Relaxed structures: Ge

In pure Ge, one Ge atom in 32 (site 2 of 2) was replaced by Al or Sb. All runs used one cell of 32 atoms, in which the atoms and the lattice relaxed.

Al substituting for Ge (site 2 of 2) in Ge (P63/mmc), 1 in 32, relaxed in PBEsol (GPAW):
{"group": "P3m1", "cell": {"a": 8.021, "c": 13.191}, "sites": [["Al", "1a", 0, 0, 0.3422], ["Ge", "1a", 0, 0, 0.1556], ["Ge", "1b", "1/3", "2/3", 0.0949], ["Ge", "1b", "1/3", "2/3", 0.405], ["Ge", "1b", "1/3", "2/3", 0.5915], ["Ge", "1b", "1/3", "2/3", 0.9082], ["Ge", "1c", "2/3", "1/3", 0.6578], ["Ge", "1c", "2/3", "1/3", 0.8436], ["Ge", "3d", 0.1666, 0.3333, 0.6557], ["Ge", "3d", 0.1669, 0.3337, 0.8437], ["Ge", "3d", 0.3304, 0.1652, 0.4075], ["Ge", "3d", 0.3319, 0.166, 0.092], ["Ge", "3d", 0.3343, 0.1671, 0.9066], ["Ge", "3d", 0.3356, 0.1678, 0.5924], ["Ge", "3d", 0.5008, 0.0016, 0.1571], ["Ge", "3d", 0.5022, 0.0044, 0.3454]]}

Sb substituting for Ge (site 2 of 2) in Ge (P63/mmc), 1 in 32, relaxed in PBEsol (GPAW):
{"group": "P3m1", "cell": {"a": 8.111, "c": 13.19}, "sites": [["Ge", "1a", 0, 0, 0.1419], ["Ge", "1b", "1/3", "2/3", 0.0918], ["Ge", "1b", "1/3", "2/3", 0.4092], ["Ge", "1b", "1/3", "2/3", 0.5954], ["Ge", "1b", "1/3", "2/3", 0.9053], ["Ge", "1c", "2/3", "1/3", 0.6574], ["Ge", "1c", "2/3", "1/3", 0.8453], ["Ge", "3d", 0.0017, 0.5009, 0.1538], ["Ge", "3d", 0.0043, 0.5022, 0.3426], ["Ge", "3d", 0.1667, 0.3334, 0.8453], ["Ge", "3d", 0.1672, 0.3343, 0.6562], ["Ge", "3d", 0.3339, 0.1669, 0.9052], ["Ge", "3d", 0.334, 0.167, 0.5973], ["Ge", "3d", 0.3377, 0.1689, 0.0917], ["Ge", "3d", 0.3532, 0.1766, 0.4112], ["Sb", "1a", 0, 0, 0.3437]]}
